MnFeRuNi (I4/mmm)

MnFeRuNi was modelled from Mn2RuNi (P4/mmm; itself made from FeRh by substitution) by replacing 50% of the Mn by Fe in an ordered pattern.

PBE: plane-wave DFT (Quantum ESPRESSO), gave the structure
PET-OMat-S: machine-learned potential, relaxed for itself
AM05: plane-wave DFT (VASP), relaxed for itself

Computing times, on virtual CPUs of a shared server
Method | k-points | One run
PBE (Quantum ESPRESSO) | 9×9×9 | 2.1 min on 8 CPUs
AM05 (VASP) | 9×9×9 | not given
r2SCAN (VASP) | 9×9×9 | not given
PET-OMat-S | n/a | under 1 s on 1 CPU
One run is the wall time to compute the 8-atom cell from scratch, at fixed geometry with those k-points, plus any analysis of its bands, orbitals and charges, which differs between methods.

The properties listed below are for a state without spin. A further run found that under PBEsol, which tends to favour moments less than PBE does, a magnetic state lies lower, so the missing moment very likely comes from the set-up. The formation energy's elemental references include antiferromagnetic fcc Mn. The density of states is a broadened average over interpolated bands, and can be 20% or more from the value at the Fermi level itself. A review of the runs doubts the formation energy, volume per atom and density of states from PBE (Quantum ESPRESSO), AM05 (VASP) and r2SCAN (VASP), as a missing or small moment may come from starting with too little spin, or none.

data_MnFeRuNi
_symmetry_space_group_name_H-M 'I4/mmm'
_symmetry_Int_Tables_number 139
_cell_length_a 4.169
_cell_length_b 4.169
_cell_length_c 10.631
_cell_angle_alpha 90
_cell_angle_beta 90
_cell_angle_gamma 90
loop_
_atom_site_label
_atom_site_fract_x
_atom_site_fract_y
_atom_site_fract_z
Fe1 0 0 0.3622
Mn1 0 0 0.1402
Ni1 0 0.5 0.25
Ru1 0 0.5 0

At 0 K, PET-OMat-S finds a vibration that is very soft or unstable. In PBE it is unstable against its elements, as long as it has no moment.

Property | PBE | PET-OMat-S | AM05
Formation energy (eV/atom) | 0.298 | 0.079 | 0.258
Volume per atom (Å³) | 11.55 | 12.66 | 11.03
Bulk modulus (GPa) | n/a | 150 | n/a
Density of states within 0.4 eV of E_F (states/eV per atom) | 2.01 | n/a | 1.90

It has no band gap in PBE, and the states at the Fermi level are mainly Fe d and Mn d.